Computed properties of Ag3Cl2Br (Immm)

The starting structure is that of AgCl (Fm-3m), with 1/3 of the Cl replaced by Br in one ordered arrangement.

How was it computed?
We optimised the atoms and lattice with plane-wave PBE in VASP, keeping the symmetry. We then ran SCAN (VASP) on the result. For comparison we relaxed it with the machine-learned potential PET-OMat-S.

Computing times, on virtual CPUs of a shared server
Method | k-points | One run
PBE (VASP) | 10×10×10 | 2.8 min on 2 CPUs
SCAN (VASP) | 10×10×10 | 7.2 min on 4 CPUs
PET-OMat-S | n/a | under 1 s on 1 CPU
One run is the wall time to compute the 6-atom cell from scratch, at fixed geometry with those k-points, plus any analysis of its bands, orbitals and charges, which differs between methods.

The formation energy's elemental references include the Br2 molecule.

What does the calculation predict?
Property | PBE | PET-OMat-S | SCAN
Band gap (eV) | 0.80 | n/a | 1.24
Formation energy (eV/atom) | −0.424 | −0.522 | n/a
Volume per atom (Å³) | 22.98 | 22.97 | n/a
Bulk modulus (GPa) | n/a | 40 | n/a
Harmonic-mean electron mass (m_e) | 0.239 | n/a | 0.258

In PBE the gap is indirect; the valence edge is mainly Ag d and Br p; the conduction edge is mainly Ag s. The tight-binding model GFN1-xTB disagrees on the harmonic-mean electron mass, giving 0.696 m_e. Local-orbital revPBE in the program SIESTA disagrees on the volume per atom, giving 24.82 Å³.

What is known of its stability?
At 0 K, local-orbital revPBE in the program SIESTA finds no imaginary vibration at the zone centre.

Where are the atoms?
{"space_group": "Immm (No. 71)", "abc_angstrom": [4.021, 5.699, 12.037], "angles": [90, 90, 90], "sites": [["Cl", "4j", 0, 0.5, 0.1672], ["Br", "2b", 0.5, 0, 0], ["Ag", "4i", 0, 0, 0.1737], ["Ag", "2c", 0, 0, 0.5]]}